Relaxed structures: Ga8P5Sb3

In Ga8P5Sb3, every Ga atom was replaced by B, Al or In. Each began in the structure of Ga8P5Sb3, and the atoms and the lattice relaxed within its symmetry.

B8P5Sb3 (Pm), relaxed in PBEsol:
{"group": "Pm", "cell": {"a": 5.563, "b": 3.358, "c": 11.716, "beta": 90.01}, "sites": [["B", "1a", 0.0192, 0, 0.6807], ["B", "1a", 0.5086, 0, 0.8273], ["B", "1a", 0.5185, 0, 0.3523], ["B", "1a", 0.9758, 0, 0.1827], ["B", "1b", 0.0137, 0.5, 0.9009], ["B", "1b", 0.0169, 0.5, 0.4072], ["B", "1b", 0.4684, 0.5, 0.5874], ["B", "1b", 0.4759, 0.5, 0.0618], ["P", "1a", 0.3713, 0, 0.6696], ["P", "1a", 0.88, 0, 0.3386], ["P", "1a", 0.8805, 0, 0.8306], ["P", "1b", 0.3759, 0.5, 0.9039], ["P", "1b", 0.3787, 0.5, 0.4236], ["Sb", "1a", 0.3682, 0, 0.1695], ["Sb", "1b", 0.8676, 0.5, 0.0787], ["Sb", "1b", 0.8726, 0.5, 0.5851]]}

Al8P5Sb3 (Pm), relaxed in PBEsol:
{"group": "Pm", "cell": {"a": 6.609, "b": 4.033, "c": 14.007, "beta": 90.01}, "sites": [["Al", "1a", 0.0147, 0, 0.6791], ["Al", "1a", 0.5107, 0, 0.8273], ["Al", "1a", 0.517, 0, 0.349], ["Al", "1a", 0.9747, 0, 0.1805], ["Al", "1b", 0.0149, 0.5, 0.9027], ["Al", "1b", 0.0175, 0.5, 0.41], ["Al", "1b", 0.47, 0.5, 0.5865], ["Al", "1b", 0.4736, 0.5, 0.0647], ["P", "1a", 0.3746, 0, 0.669], ["P", "1a", 0.8776, 0, 0.8346], ["P", "1a", 0.8793, 0, 0.3423], ["P", "1b", 0.3782, 0.5, 0.9004], ["P", "1b", 0.3808, 0.5, 0.4208], ["Sb", "1a", 0.3697, 0, 0.172], ["Sb", "1b", 0.8678, 0.5, 0.0767], ["Sb", "1b", 0.8708, 0.5, 0.5842]]}

In8P5Sb3 (Pm), relaxed in r2SCAN:
{"group": "Pm", "cell": {"a": 7.117, "b": 4.329, "c": 15.067, "beta": 90.01}, "sites": [["In", "1a", 0.0125, 0, 0.6773], ["In", "1a", 0.5106, 0, 0.828], ["In", "1a", 0.5152, 0, 0.3474], ["In", "1a", 0.9783, 0, 0.1789], ["In", "1b", 0.0138, 0.5, 0.9045], ["In", "1b", 0.0157, 0.5, 0.411], ["In", "1b", 0.4742, 0.5, 0.5865], ["In", "1b", 0.4766, 0.5, 0.0664], ["P", "1a", 0.3735, 0, 0.669], ["P", "1a", 0.8778, 0, 0.8341], ["P", "1a", 0.8788, 0, 0.3408], ["P", "1b", 0.3779, 0.5, 0.9025], ["P", "1b", 0.3797, 0.5, 0.4207], ["Sb", "1a", 0.3693, 0, 0.1716], ["Sb", "1b", 0.8672, 0.5, 0.0772], ["Sb", "1b", 0.8709, 0.5, 0.584]]}

In8P5Sb3 (Pm), relaxed in PBEsol:
{"group": "Pm", "cell": {"a": 7.072, "b": 4.307, "c": 14.984, "beta": 90.02}, "sites": [["In", "1a", 0.0122, 0, 0.6776], ["In", "1a", 0.5109, 0, 0.8279], ["In", "1a", 0.5157, 0, 0.3476], ["In", "1a", 0.9774, 0, 0.1792], ["In", "1b", 0.0142, 0.5, 0.9043], ["In", "1b", 0.0164, 0.5, 0.4109], ["In", "1b", 0.4734, 0.5, 0.5864], ["In", "1b", 0.4757, 0.5, 0.0661], ["P", "1a", 0.3735, 0, 0.6689], ["P", "1a", 0.8777, 0, 0.8345], ["P", "1a", 0.8792, 0, 0.3413], ["P", "1b", 0.3783, 0.5, 0.902], ["P", "1b", 0.3802, 0.5, 0.4205], ["Sb", "1a", 0.3694, 0, 0.1717], ["Sb", "1b", 0.8672, 0.5, 0.0772], ["Sb", "1b", 0.8706, 0.5, 0.5839]]}

Al8P5Sb3 (Pm), held on the lattice of Ga8P5Sb3, relaxed in r2SCAN:
{"group": "Pm", "cell": {"a": 6.614, "b": 4.019, "c": 13.953, "beta": 90.01}, "sites": [["Al", "1a", 0.0153, 0, 0.6789], ["Al", "1a", 0.5105, 0, 0.8275], ["Al", "1a", 0.5166, 0, 0.3487], ["Al", "1a", 0.9763, 0, 0.1803], ["Al", "1b", 0.0146, 0.5, 0.903], ["Al", "1b", 0.017, 0.5, 0.4101], ["Al", "1b", 0.4713, 0.5, 0.5865], ["Al", "1b", 0.4753, 0.5, 0.065], ["P", "1a", 0.3742, 0, 0.669], ["P", "1a", 0.8774, 0, 0.8343], ["P", "1a", 0.8785, 0, 0.3419], ["P", "1b", 0.3776, 0.5, 0.9009], ["P", "1b", 0.3799, 0.5, 0.4209], ["Sb", "1a", 0.3694, 0, 0.1717], ["Sb", "1b", 0.8676, 0.5, 0.077], ["Sb", "1b", 0.8706, 0.5, 0.5844]]}

Al8P5Sb3 (Pm), held on the lattice of Ga8P5Sb3, relaxed in PBEsol:
{"group": "Pm", "cell": {"a": 6.581, "b": 4.006, "c": 13.93, "beta": 90.02}, "sites": [["Al", "1a", 0.0149, 0, 0.6793], ["Al", "1a", 0.5112, 0, 0.8273], ["Al", "1a", 0.5174, 0, 0.3491], ["Al", "1a", 0.9745, 0, 0.1807], ["Al", "1b", 0.0152, 0.5, 0.9027], ["Al", "1b", 0.0181, 0.5, 0.41], ["Al", "1b", 0.4698, 0.5, 0.5865], ["Al", "1b", 0.4731, 0.5, 0.0645], ["P", "1a", 0.3747, 0, 0.669], ["P", "1a", 0.8774, 0, 0.8348], ["P", "1a", 0.8793, 0, 0.3425], ["P", "1b", 0.3781, 0.5, 0.9001], ["P", "1b", 0.3809, 0.5, 0.4207], ["Sb", "1a", 0.3696, 0, 0.1723], ["Sb", "1b", 0.8675, 0.5, 0.0765], ["Sb", "1b", 0.8704, 0.5, 0.584]]}
